Computed properties of Hf2Nb2TaTi3C8 (P1)

Hf2Nb2TaTi3C8 was built from HfNbTi2C4 (C2/m; itself made from TiNbC2 by substitution) by replacing 25% of the Ti by Ta in an ordered pattern.

Method
Structure relaxed by r2SCAN in our DFT code. Also run on that structure: the hybrid HSE06 (our DFT code). Relaxed separately: PBEsol (our DFT code).

Computing times, on virtual CPUs of a shared AMD EPYC server
Method | k-points | One run
r2SCAN (our DFT code) | 6×6×6 | 4.7 min on 1 CPU
r2SCAN (VASP) | 6×6×6 | not given
PBEsol (our DFT code) | 6×6×6 | 3 min on 1 CPU
r2SCAN+SOC (our DFT code) | 6×6×6 | 2.9 min on 6 CPUs
HSE06 (our DFT code) | 6×6×6 | 4.1 min on 8 CPUs
HSE12+SOC (our DFT code) | 6×6×6 | 14 min on 16 CPUs
One run is the wall time to compute the 16-atom cell from scratch, at fixed geometry with those k-points, plus any analysis of its bands, orbitals and charges, which differs between methods.

The formation energy's elemental references include diamond-cubic C. HSE06 tends to make a metal's bands too wide and its moments too large, so a GGA is often nearer to measurement. The density of states is a broadened average over interpolated bands, and can be 20% or more from the value at the Fermi level itself.

Structure
The crystal is triclinic (P1). Its primitive cell in extended XYZ format, in Å:
16
Lattice="-5.2276 1.5788 0.0013 0.0016 6.3201 0.0014 0.9578 3.1591 -5.3854" pbc="T T T"
C -0.996 6.323 -2.006
C -0.995 3.157 -2.007
C -3.767 6.328 -0.643
C -3.769 3.152 -0.642
C -0.502 4.74 -4.74
C -0.502 7.897 -4.729
C -3.274 4.738 -3.384
C -3.271 7.898 -3.383
Ta -2.39 4.739 -1.336
Ti -2.387 1.578 -1.337
Ti -1.882 6.319 -4.044
Ti -1.88 9.479 -4.047
Nb -4.244 4.742 -5.377
Nb 0.955 6.314 -5.376
Hf 0.48 4.745 -2.7
Hf 0.464 7.895 -2.697

Properties
Formation energy (eV/atom): r2SCAN gives −0.964, PBEsol gives −0.862
Volume per atom (Å³): r2SCAN gives 11.12, PBEsol gives 10.89
Density of states within 0.4 eV of E_F (states/eV per atom): r2SCAN gives 0.25, HSE06 gives 0.21, PBEsol gives 0.27

It has no band gap in r2SCAN, and the states at the Fermi level are mainly C p, Ti d and Nb d. It has none in HSE06 or HSE12+SOC either.

Stability
At 0 K, PBEsol finds no imaginary vibration at the zone centre. Its r2SCAN energy of mixing from HfNbTi2C4 and HfNbTa2C4 in the C2/m structure is −13 meV/atom.